Crystal record: Hf6N6TeS2 (P-31m)

This crystal was built from Zr2N2Te (P-3m1) by replacing 66.7% of the Te by S in an ordered pattern, then replacing Zr by Hf.

PBEsol: plane-wave DFT (our DFT code), gave the structure
HSE06: hybrid DFT (our DFT code), relaxed for itself
PET-MAD-S 1.6: machine-learned potential, relaxed for itself

Computing times, on virtual CPUs of a shared AMD EPYC server
Method | k-points | One run
PBEsol (our DFT code) | 6×6×5 | 57 s on 1 CPU
r2SCAN (our DFT code) | 6×6×5 | 52 s on 1 CPU
mBEEF (VASP) | 6×6×5 | not given
HSEsol (VASP) | 3×3×3 | not given
HSE06 (our DFT code) | 6×6×5 | 43 s on 12 CPUs
PET-MAD-S 1.6 | n/a | under 1 s on 1 CPU
One run is the wall time to compute the 15-atom cell from scratch, at fixed geometry with those k-points, plus any analysis of its bands, orbitals and charges, which differs between methods.

Spin-orbit coupling is left out of the properties listed below, though the crystal holds Te. The formation energy's elemental references include the S8 molecule.

The crystal is trigonal (P-31m). Its primitive cell in extended XYZ format, in Å:
15
Lattice="0 6.2201 0 -5.3868 -3.1101 0 0 0 6.5892" pbc="T T T"
N 0 2.07 4.161
N -3.594 2.075 4.161
N -1.792 -1.035 4.161
N -3.594 -2.075 2.428
N -1.792 1.035 2.428
N 0 4.15 2.428
Hf 0 2.103 2.004
Hf -3.565 2.058 2.004
Hf -1.822 -1.052 2.004
Hf -3.565 -2.058 4.585
Hf -1.822 1.052 4.585
Hf 0 4.117 4.585
Te 0 0 0
S -3.591 0 0
S -1.796 3.11 0

Property | PBEsol | HSE06 | PET-MAD-S 1.6
Band gap (eV) | 0.48 | 1.39 | n/a
Formation energy (eV/atom) | −1.682 | −1.715 | −1.869
Volume per atom (Å³) | 14.72 | 14.98 | 15.00
Bulk modulus (GPa) | 167 | 167 | 160
Harmonic-mean electron mass (m_e) | 0.423 | 0.407 | n/a

In PBEsol the gap is direct; the conduction edge is mainly Hf d.

At 0 K, PBEsol finds no imaginary vibration at the zone centre, though PET-MAD-S 1.6 finds a vibration that is very soft or unstable.